Relaxed structures: Au6Ag5In

The outermost plane of Au on both faces of a (001) film of Au6Ag5In was replaced by Cu, Pd or Hg. The film has 24 atoms in its cell. They relaxed, at the in-plane lattice that an earlier step gave it.

A (001) film of Au6Ag5In, about 12 Å thick ({110} on the underlying tetragonal axes), relaxed in PBEsol:
24
Lattice="4.133 0 0 0 8.1686 0 0 0 23.2306" pbc="T T F"
Ag 0 0 6.468
Au 2.067 2.053 6.617
Ag 0 4.084 6.551
Au 2.067 6.116 6.617
In 2.067 0 8.543
Au 0 2.047 8.568
Ag 2.067 4.084 8.576
Au 0 6.121 8.568
Ag 0 0 10.62
Au 2.067 2.039 10.616
Ag 0 4.084 10.576
Au 2.067 6.13 10.616
Au 0 2.045 12.614
Ag 2.067 4.084 12.611
Au 0 6.123 12.614
Ag 2.067 0 12.654
Ag 0 0 14.654
Au 2.067 2.037 14.662
In 0 4.084 14.688
Au 2.067 6.132 14.662
Au 0 2.032 16.614
Au 0 6.137 16.614
Ag 2.067 0 16.679
Ag 2.067 4.084 16.763

A (001) film of Au6Ag5In, about 12 Å thick ({110} on the underlying tetragonal axes), relaxed in r2SCAN:
24
Lattice="4.133 0 0 0 8.1686 0 0 0 23.2306" pbc="T T F"
Ag 0 0 6.289
Ag 0 4.084 6.396
Au 2.067 2.043 6.474
Au 2.067 6.126 6.474
In 2.067 0 8.451
Au 0 2.034 8.485
Ag 2.067 4.084 8.477
Au 0 6.134 8.485
Ag 0 4.084 10.538
Ag 0 0 10.611
Au 2.067 2.035 10.586
Au 2.067 6.133 10.586
Au 0 2.049 12.644
Ag 2.067 4.084 12.62
Au 0 6.12 12.644
Ag 2.067 0 12.692
Au 2.067 2.05 14.745
Au 2.067 6.119 14.745
Ag 0 0 14.753
In 0 4.084 14.779
Ag 2.067 0 16.834
Au 0 2.041 16.757
Au 0 6.127 16.757
Ag 2.067 4.084 16.942

A (001) film of Au6Ag5In, about 12 Å thick ({110} on the underlying tetragonal axes), with Cu for the outermost Au, relaxed in PBEsol:
24
Lattice="4.133 0 0 0 8.1686 0 0 0 23.2947" pbc="T T F"
Ag 0 0 6.602
Ag 0 4.084 6.656
Cu 2.067 2.077 6.917
Cu 2.067 6.092 6.917
In 2.067 0 8.58
Au 0 2.056 8.552
Ag 2.067 4.084 8.617
Au 0 6.113 8.552
Au 2.067 2.023 10.638
Ag 0 4.084 10.612
Au 2.067 6.146 10.638
Ag 0 0 10.663
Ag 2.067 4.084 12.632
Ag 2.067 0 12.683
Au 0 2.062 12.657
Au 0 6.107 12.657
Ag 0 0 14.677
Au 2.067 2.028 14.743
In 0 4.084 14.715
Au 2.067 6.14 14.743
Cu 0 2.007 16.378
Cu 0 6.161 16.378
Ag 2.067 0 16.639
Ag 2.067 4.084 16.693

A (001) film of Au6Ag5In, about 12 Å thick ({110} on the underlying tetragonal axes), with Cu for the outermost Au, relaxed in r2SCAN:
24
Lattice="4.133 0 0 0 8.1686 0 0 0 23.2947" pbc="T T F"
Ag 0 0 6.46
Ag 0 4.084 6.525
Cu 2.067 2.07 6.805
Cu 2.067 6.099 6.805
In 2.067 0 8.51
Au 0 2.043 8.456
Ag 2.067 4.084 8.532
Au 0 6.125 8.456
Au 2.067 2.022 10.608
Ag 0 4.084 10.575
Au 2.067 6.147 10.608
Ag 0 0 10.654
Ag 2.067 4.084 12.64
Ag 2.067 0 12.719
Au 0 2.062 12.687
Au 0 6.106 12.687
Ag 0 0 14.763
Au 2.067 2.041 14.839
In 0 4.084 14.785
Au 2.067 6.128 14.839
Cu 0 2.014 16.49
Cu 0 6.154 16.49
Ag 2.067 0 16.77
Ag 2.067 4.084 16.835

A (001) film of Au6Ag5In, about 12 Å thick ({110} on the underlying tetragonal axes), with Pd for the outermost Au, relaxed in PBEsol:
24
Lattice="4.133 0 0 0 8.1686 0 0 0 23.2947" pbc="T T F"
Ag 0 0 6.518
Ag 0 4.084 6.658
Pd 2.067 2.014 6.807
Pd 2.067 6.155 6.807
In 2.067 0 8.547
Au 0 2.052 8.625
Ag 2.067 4.084 8.624
Au 0 6.117 8.625
Au 2.067 2.027 10.638
Ag 0 4.084 10.622
Au 2.067 6.142 10.638
Ag 0 0 10.675
Ag 2.067 4.084 12.62
Ag 2.067 0 12.673
Au 0 2.057 12.657
Au 0 6.111 12.657
Ag 0 0 14.671
Au 2.067 2.033 14.67
In 0 4.084 14.747
Au 2.067 6.136 14.67
Pd 0 2.07 16.488
Pd 0 6.098 16.488
Ag 2.067 0 16.636
Ag 2.067 4.084 16.777

A (001) film of Au6Ag5In, about 12 Å thick ({110} on the underlying tetragonal axes), with Pd for the outermost Au, relaxed in r2SCAN:
24
Lattice="4.133 0 0 0 8.1686 0 0 0 23.2947" pbc="T T F"
Ag 0 0 6.352
Ag 0 4.084 6.521
Pd 2.067 1.996 6.685
Pd 2.067 6.172 6.685
In 2.067 0 8.468
Au 0 2.039 8.542
Ag 2.067 4.084 8.533
Au 0 6.129 8.542
Au 2.067 2.024 10.608
Ag 0 4.084 10.587
Au 2.067 6.145 10.608
Ag 0 0 10.666
Ag 2.067 4.084 12.629
Ag 2.067 0 12.708
Au 0 2.06 12.687
Au 0 6.108 12.687
Ag 0 0 14.761
Au 2.067 2.045 14.752
In 0 4.084 14.827
Au 2.067 6.124 14.752
Pd 0 2.088 16.61
Pd 0 6.08 16.61
Ag 2.067 0 16.773
Ag 2.067 4.084 16.943

A (001) film of Au6Ag5In, about 12 Å thick ({110} on the underlying tetragonal axes), with Hg for the outermost Au, relaxed in PBEsol:
24
Lattice="4.133 0 0 0 8.1686 0 0 0 23.2947" pbc="T T F"
Hg 2.067 2.097 6.323
Hg 2.067 6.072 6.323
Ag 0 0 6.545
Ag 0 4.084 6.605
In 2.067 0 8.604
Au 0 2.049 8.611
Ag 2.067 4.084 8.592
Au 0 6.12 8.611
Au 2.067 2.035 10.649
Ag 0 4.084 10.588
Au 2.067 6.133 10.649
Ag 0 0 10.694
Au 0 2.049 12.646
Ag 2.067 4.084 12.601
Au 0 6.12 12.646
Ag 2.067 0 12.706
Ag 0 0 14.703
Au 2.067 2.036 14.683
In 0 4.084 14.691
Au 2.067 6.133 14.683
Ag 2.067 0 16.69
Ag 2.067 4.084 16.75
Hg 0 1.987 16.972
Hg 0 6.181 16.972

A (001) film of Au6Ag5In, about 12 Å thick ({110} on the underlying tetragonal axes), with Hg for the outermost Au, relaxed in r2SCAN:
24
Lattice="4.133 0 0 0 8.1686 0 0 0 23.2947" pbc="T T F"
Hg 2.067 2.094 5.946
Hg 2.067 6.075 5.946
Ag 0 0 6.378
Ag 0 4.084 6.469
In 2.067 0 8.488
Au 0 2.03 8.517
Ag 2.067 4.084 8.482
Au 0 6.138 8.517
Ag 0 4.084 10.542
Au 2.067 2.01 10.599
Au 2.067 6.159 10.599
Ag 0 0 10.729
Ag 2.067 4.084 12.566
Au 0 2.075 12.695
Au 0 6.094 12.695
Ag 2.067 0 12.752
Ag 0 0 14.812
Au 2.067 2.054 14.778
In 0 4.084 14.807
Au 2.067 6.114 14.778
Ag 2.067 0 16.826
Ag 2.067 4.084 16.916
Hg 0 1.99 17.349
Hg 0 6.178 17.349
